Relaxed structures: Ag2CdGeSe3Te

Biaxial strain was applied to Ag2CdGeSe3Te in the (010) plane. Positive strain is tensile. Indices refer to the conventional cell of the ordered crystal (Cm). On the tetragonal axes of the simpler crystal in which Se and Te aren't told apart, (010) is of the type {110}. The atoms and the rest of the lattice relaxed, so that the only stress is the imposed one.

Ag2CdGeSe3Te (Cm), relaxed in LDA (VASP):
{"group": "Cm", "cell": {"a": 8.461, "b": 8.308, "c": 7.252, "beta": 124.79}, "sites": [["Ag", "4b", 0.4935, 0.2673, 0.9991], ["Cd", "2a", 0.0124, 0.5, 0.5205], ["Ge", "2a", 0.0219, 0, 0.5178], ["Se", "2a", 0.132, 0, 0.2799], ["Se", "4b", 0.1294, 0.2305, 0.7608], ["Te", "2a", 0.1498, 0.5, 0.2512]]}

Ag2CdGeSe3Te (Cm), relaxed in vdW-DF2 (VASP):
{"group": "Cm", "cell": {"a": 8.951, "b": 8.793, "c": 7.767, "beta": 124.3}, "sites": [["Ag", "4b", 0.4951, 0.2659, 0.0004], ["Cd", "2a", 0.0103, 0.5, 0.5182], ["Ge", "2a", 0.0214, 0, 0.5185], ["Se", "2a", 0.1315, 0, 0.2858], ["Se", "4b", 0.1272, 0.2286, 0.7541], ["Te", "2a", 0.154, 0.5, 0.2576]]}

Ag2CdGeSe3Te (Cm), -0.8% biaxial strain in the (010) plane, relaxed in r2SCAN (our DFT code):
{"group": "Cm", "cell": {"a": 8.506, "b": 8.487, "c": 7.388, "beta": 124.25}, "sites": [["Ag", "4b", 0.4938, 0.2686, 0.0022], ["Cd", "2a", 0.0146, 0.5, 0.5216], ["Ge", "2a", 0.0218, 0, 0.5183], ["Se", "2a", 0.1337, 0, 0.2872], ["Se", "4b", 0.1249, 0.2268, 0.752], ["Te", "2a", 0.1541, 0.5, 0.2536]]}

Ag2CdGeSe3Te (Cm), -0.8% biaxial strain in the (010) plane, relaxed in PBEsol (our DFT code):
{"group": "Cm", "cell": {"a": 8.468, "b": 8.451, "c": 7.276, "beta": 124.69}, "sites": [["Ag", "4b", 0.4936, 0.2675, 0.002], ["Cd", "2a", 0.0151, 0.5, 0.5222], ["Ge", "2a", 0.0222, 0, 0.5181], ["Se", "2a", 0.133, 0, 0.2806], ["Se", "4b", 0.127, 0.2293, 0.7575], ["Te", "2a", 0.1501, 0.5, 0.2492]]}

Ag2CdGeSe3Te (Cm), -0.8% biaxial strain in the (010) plane, relaxed in LDA (VASP):
{"group": "Cm", "cell": {"a": 8.394, "b": 8.382, "c": 7.195, "beta": 124.8}, "sites": [["Ag", "4b", 0.4934, 0.2675, 0.002], ["Cd", "2a", 0.0157, 0.5, 0.5228], ["Ge", "2a", 0.0225, 0, 0.5178], ["Se", "2a", 0.1332, 0, 0.2787], ["Se", "4b", 0.1275, 0.23, 0.7592], ["Te", "2a", 0.1486, 0.5, 0.2475]]}

Ag2CdGeSe3Te (Cm), -0.8% biaxial strain in the (010) plane, relaxed in vdW-DF2 (VASP):
{"group": "Cm", "cell": {"a": 8.88, "b": 8.863, "c": 7.706, "beta": 124.3}, "sites": [["Ag", "4b", 0.4954, 0.2661, 0.0029], ["Cd", "2a", 0.0124, 0.5, 0.5199], ["Ge", "2a", 0.0217, 0, 0.5185], ["Se", "2a", 0.1321, 0, 0.2842], ["Se", "4b", 0.126, 0.2281, 0.753], ["Te", "2a", 0.1528, 0.5, 0.2547]]}

Ag2CdGeSe3Te (Cm), -0.8% biaxial strain in the (010) plane, relaxed in HSEsol (our DFT code):
{"group": "Cm", "cell": {"a": 8.416, "b": 8.397, "c": 7.309, "beta": 124.37}, "sites": [["Ag", "4b", 0.4972, 0.267, 0.002], ["Cd", "2a", 0.0108, 0.5, 0.5218], ["Ge", "2a", 0.0202, 0, 0.518], ["Se", "2a", 0.1306, 0, 0.2848], ["Se", "4b", 0.1268, 0.2272, 0.7521], ["Te", "2a", 0.1522, 0.5, 0.2563]]}

Ag2CdGeSe3Te (Cm), -0.8% biaxial strain in the (010) plane, relaxed in HSE06 (our DFT code):
{"group": "Cm", "cell": {"a": 8.515, "b": 8.496, "c": 7.434, "beta": 124.22}, "sites": [["Ag", "4b", 0.499, 0.2658, 0.0024], ["Cd", "2a", 0.0086, 0.5, 0.5206], ["Ge", "2a", 0.0198, 0, 0.5184], ["Se", "2a", 0.129, 0, 0.2864], ["Se", "4b", 0.1263, 0.2263, 0.7495], ["Te", "2a", 0.1538, 0.5, 0.2598]]}

Ag2CdGeSe3Te (Cm), +0.8% biaxial strain in the (010) plane, relaxed in r2SCAN (our DFT code):
{"group": "Cm", "cell": {"a": 8.643, "b": 8.349, "c": 7.507, "beta": 124.25}, "sites": [["Ag", "4b", 0.0064, 0.2317, 0.0029], ["Cd", "2a", 0.4903, 0, 0.4824], ["Ge", "2a", 0.4789, 0.5, 0.4817], ["Se", "2a", 0.3679, 0.5, 0.7098], ["Se", "4b", 0.3725, 0.272, 0.2456], ["Te", "2a", 0.3431, 0, 0.74]]}

Ag2CdGeSe3Te (Cm), +0.8% biaxial strain in the (010) plane, relaxed in PBEsol (our DFT code):
{"group": "Cm", "cell": {"a": 8.604, "b": 8.305, "c": 7.393, "beta": 124.69}, "sites": [["Ag", "4b", 0.0069, 0.2328, 0.0034], ["Cd", "2a", 0.49, 0, 0.4818], ["Ge", "2a", 0.4786, 0.5, 0.4821], ["Se", "2a", 0.3686, 0.5, 0.7166], ["Se", "4b", 0.37, 0.2697, 0.2396], ["Te", "2a", 0.3473, 0, 0.7442]]}

Ag2CdGeSe3Te (Cm), +0.8% biaxial strain in the (010) plane, relaxed in LDA (VASP):
{"group": "Cm", "cell": {"a": 8.529, "b": 8.234, "c": 7.311, "beta": 124.8}, "sites": [["Ag", "4b", 0.0069, 0.2328, 0.0037], ["Cd", "2a", 0.49, 0, 0.4817], ["Ge", "2a", 0.4785, 0.5, 0.4822], ["Se", "2a", 0.3687, 0.5, 0.7185], ["Se", "4b", 0.3691, 0.269, 0.2377], ["Te", "2a", 0.349, 0, 0.7457]]}

Ag2CdGeSe3Te (Cm), +0.8% biaxial strain in the (010) plane, relaxed in vdW-DF2 (VASP):
{"group": "Cm", "cell": {"a": 9.023, "b": 8.725, "c": 7.83, "beta": 124.3}, "sites": [["Ag", "4b", 0.005, 0.2343, 0.002], ["Cd", "2a", 0.4918, 0, 0.4833], ["Ge", "2a", 0.4789, 0.5, 0.4815], ["Se", "2a", 0.3691, 0.5, 0.7127], ["Se", "4b", 0.3718, 0.2708, 0.2449], ["Te", "2a", 0.3448, 0, 0.7395]]}

Ag2CdGeSe3Te (Cm), +0.8% biaxial strain in the (010) plane, relaxed in HSEsol (our DFT code):
{"group": "Cm", "cell": {"a": 8.552, "b": 8.263, "c": 7.427, "beta": 124.37}, "sites": [["Ag", "4b", 0.004, 0.2334, 0.003], ["Cd", "2a", 0.493, 0, 0.4822], ["Ge", "2a", 0.4799, 0.5, 0.482], ["Se", "2a", 0.3702, 0.5, 0.7119], ["Se", "4b", 0.3714, 0.2716, 0.2456], ["Te", "2a", 0.3443, 0, 0.7377]]}

Ag2CdGeSe3Te (Cm), +0.8% biaxial strain in the (010) plane, relaxed in HSE06 (our DFT code):
{"group": "Cm", "cell": {"a": 8.652, "b": 8.368, "c": 7.554, "beta": 124.22}, "sites": [["Ag", "4b", 0.0026, 0.2347, 0.0022], ["Cd", "2a", 0.4944, 0, 0.4826], ["Ge", "2a", 0.48, 0.5, 0.4818], ["Se", "2a", 0.3713, 0.5, 0.7102], ["Se", "4b", 0.3724, 0.2727, 0.2488], ["Te", "2a", 0.3425, 0, 0.7344]]}

Ag2CdGeSe3Te (Cm), +1.6% biaxial strain in the (010) plane, relaxed in r2SCAN (our DFT code):
{"group": "Cm", "cell": {"a": 8.712, "b": 8.285, "c": 7.567, "beta": 124.25}, "sites": [["Ag", "4b", 0.0067, 0.2318, 0.0051], ["Cd", "2a", 0.4924, 0, 0.4845], ["Ge", "2a", 0.479, 0.5, 0.4815], ["Se", "2a", 0.3686, 0.5, 0.7082], ["Se", "4b", 0.3716, 0.2714, 0.2447], ["Te", "2a", 0.3416, 0, 0.7372]]}

Ag2CdGeSe3Te (Cm), +1.6% biaxial strain in the (010) plane, relaxed in PBEsol (our DFT code):
{"group": "Cm", "cell": {"a": 8.672, "b": 8.237, "c": 7.452, "beta": 124.69}, "sites": [["Ag", "4b", 0.0072, 0.2329, 0.0059], ["Cd", "2a", 0.4922, 0, 0.4837], ["Ge", "2a", 0.4789, 0.5, 0.4821], ["Se", "2a", 0.3692, 0.5, 0.7151], ["Se", "4b", 0.3688, 0.2692, 0.2384], ["Te", "2a", 0.346, 0, 0.7413]]}

Ag2CdGeSe3Te (Cm), +1.6% biaxial strain in the (010) plane, relaxed in LDA (VASP):
{"group": "Cm", "cell": {"a": 8.597, "b": 8.162, "c": 7.369, "beta": 124.8}, "sites": [["Ag", "4b", 0.0074, 0.2327, 0.0062], ["Cd", "2a", 0.492, 0, 0.4837], ["Ge", "2a", 0.4787, 0.5, 0.4822], ["Se", "2a", 0.3691, 0.5, 0.7169], ["Se", "4b", 0.3679, 0.2684, 0.2363], ["Te", "2a", 0.3477, 0, 0.743]]}

Ag2CdGeSe3Te (Cm), +1.6% biaxial strain in the (010) plane, relaxed in vdW-DF2 (VASP):
{"group": "Cm", "cell": {"a": 9.095, "b": 8.661, "c": 7.892, "beta": 124.3}, "sites": [["Ag", "4b", 0.0054, 0.2345, 0.0041], ["Cd", "2a", 0.4933, 0, 0.4847], ["Ge", "2a", 0.479, 0.5, 0.4815], ["Se", "2a", 0.3695, 0.5, 0.7112], ["Se", "4b", 0.371, 0.2703, 0.2441], ["Te", "2a", 0.3436, 0, 0.7371]]}

Ag2CdGeSe3Te (Cm), +1.6% biaxial strain in the (010) plane, relaxed in HSEsol (our DFT code):
{"group": "Cm", "cell": {"a": 8.62, "b": 8.2, "c": 7.486, "beta": 124.37}, "sites": [["Ag", "4b", 0.0046, 0.2337, 0.0052], ["Cd", "2a", 0.4947, 0, 0.4839], ["Ge", "2a", 0.4799, 0.5, 0.4819], ["Se", "2a", 0.3706, 0.5, 0.7103], ["Se", "4b", 0.3706, 0.2711, 0.2447], ["Te", "2a", 0.3426, 0, 0.7349]]}

Ag2CdGeSe3Te (Cm), +1.6% biaxial strain in the (010) plane, relaxed in HSE06 (our DFT code):
{"group": "Cm", "cell": {"a": 8.721, "b": 8.31, "c": 7.614, "beta": 124.22}, "sites": [["Ag", "4b", 0.0031, 0.2351, 0.0042], ["Cd", "2a", 0.4958, 0, 0.4841], ["Ge", "2a", 0.48, 0.5, 0.4818], ["Se", "2a", 0.3715, 0.5, 0.7085], ["Se", "4b", 0.3719, 0.2721, 0.2482], ["Te", "2a", 0.3408, 0, 0.7318]]}

Ag2CdGeSe3Te (Cm), +1.6% biaxial strain in the (010) plane, other dimensions held, relaxed in r2SCAN (our DFT code):
{"group": "Cm", "cell": {"a": 8.712, "b": 8.417, "c": 7.567, "beta": 124.25}, "sites": [["Ag", "4b", 0.0044, 0.2339, 0.0026], ["Cd", "2a", 0.4931, 0, 0.4826], ["Ge", "2a", 0.4793, 0.5, 0.4815], ["Se", "2a", 0.3704, 0.5, 0.7108], ["Se", "4b", 0.3719, 0.2725, 0.2467], ["Te", "2a", 0.3428, 0, 0.7372]]}

Ag2CdGeSe3Te (Cm), +1.6% biaxial strain in the (010) plane, other dimensions held, relaxed in PBEsol (our DFT code):
{"group": "Cm", "cell": {"a": 8.672, "b": 8.378, "c": 7.452, "beta": 124.69}, "sites": [["Ag", "4b", 0.0046, 0.2348, 0.0031], ["Cd", "2a", 0.493, 0, 0.4819], ["Ge", "2a", 0.4791, 0.5, 0.4821], ["Se", "2a", 0.3714, 0.5, 0.7182], ["Se", "4b", 0.3691, 0.2702, 0.2405], ["Te", "2a", 0.3473, 0, 0.7417]]}

Ag2CdGeSe3Te (Cm), +1.6% biaxial strain in the (010) plane, other dimensions held, relaxed in LDA (VASP):
{"group": "Cm", "cell": {"a": 8.597, "b": 8.308, "c": 7.369, "beta": 124.8}, "sites": [["Ag", "4b", 0.0047, 0.2347, 0.0033], ["Cd", "2a", 0.4928, 0, 0.4816], ["Ge", "2a", 0.4791, 0.5, 0.4821], ["Se", "2a", 0.3715, 0.5, 0.7202], ["Se", "4b", 0.3681, 0.2693, 0.2384], ["Te", "2a", 0.3492, 0, 0.7435]]}

Ag2CdGeSe3Te (Cm), +1.6% biaxial strain in the (010) plane, other dimensions held, relaxed in vdW-DF2 (VASP):
{"group": "Cm", "cell": {"a": 9.095, "b": 8.793, "c": 7.892, "beta": 124.3}, "sites": [["Ag", "4b", 0.0034, 0.2358, 0.0018], ["Cd", "2a", 0.4938, 0, 0.4833], ["Ge", "2a", 0.4792, 0.5, 0.4815], ["Se", "2a", 0.3709, 0.5, 0.7133], ["Se", "4b", 0.3714, 0.2712, 0.2458], ["Te", "2a", 0.3448, 0, 0.7377]]}

Ag2CdGeSe3Te (Cm), +1.6% biaxial strain in the (010) plane, other dimensions held, relaxed in HSEsol (our DFT code):
{"group": "Cm", "cell": {"a": 8.62, "b": 8.329, "c": 7.486, "beta": 124.37}, "sites": [["Ag", "4b", 0.0027, 0.2351, 0.0026], ["Cd", "2a", 0.4948, 0, 0.4824], ["Ge", "2a", 0.48, 0.5, 0.4818], ["Se", "2a", 0.3718, 0.5, 0.7124], ["Se", "4b", 0.3712, 0.2721, 0.2467], ["Te", "2a", 0.3437, 0, 0.7355]]}

Ag2CdGeSe3Te (Cm), +1.6% biaxial strain in the (010) plane, other dimensions held, relaxed in HSE06 (our DFT code):
{"group": "Cm", "cell": {"a": 8.721, "b": 8.431, "c": 7.614, "beta": 124.22}, "sites": [["Ag", "4b", 0.0013, 0.2364, 0.002], ["Cd", "2a", 0.496, 0, 0.4829], ["Ge", "2a", 0.4803, 0.5, 0.4817], ["Se", "2a", 0.3726, 0.5, 0.71], ["Se", "4b", 0.3724, 0.2731, 0.2499], ["Te", "2a", 0.342, 0, 0.7325]]}
